Relaxed structures: Ni3Cu

In Ni3Cu, a fraction x of the Ni atoms was replaced by Co. Every composition used one cell of 8 atoms with 6 of these sites, and the atoms and the lattice relaxed.

Ni3Cu (C2/m), spin-polarized, relaxed in PBEsol (Quantum ESPRESSO):
{"group": "C2/m", "cell": {"a": 4.262, "b": 2.459, "c": 8.191, "beta": 99.93}, "sites": [["Cu", "2a", 0, 0, 0], ["Ni", "2d", 0, 0.5, 0.5], ["Ni", "4i", 0.2485, 0, 0.7459]]}

Co2NiCu (C2/m), spin-polarized, relaxed in PBEsol (Quantum ESPRESSO):
{"group": "C2/m", "cell": {"a": 4.248, "b": 2.451, "c": 8.278, "beta": 99.8}, "sites": [["Co", "4i", 0.2481, 0, 0.7442], ["Cu", "2a", 0, 0, 0], ["Ni", "2d", 0, 0.5, 0.5]]}

Co3Cu (C2/m), spin-polarized, relaxed in PBEsol (Quantum ESPRESSO):
{"group": "C2/m", "cell": {"a": 4.257, "b": 2.457, "c": 8.238, "beta": 99.91}, "sites": [["Co", "2d", 0, 0.5, 0.5], ["Co", "4i", 0.2478, 0, 0.7427], ["Cu", "2a", 0, 0, 0]]}
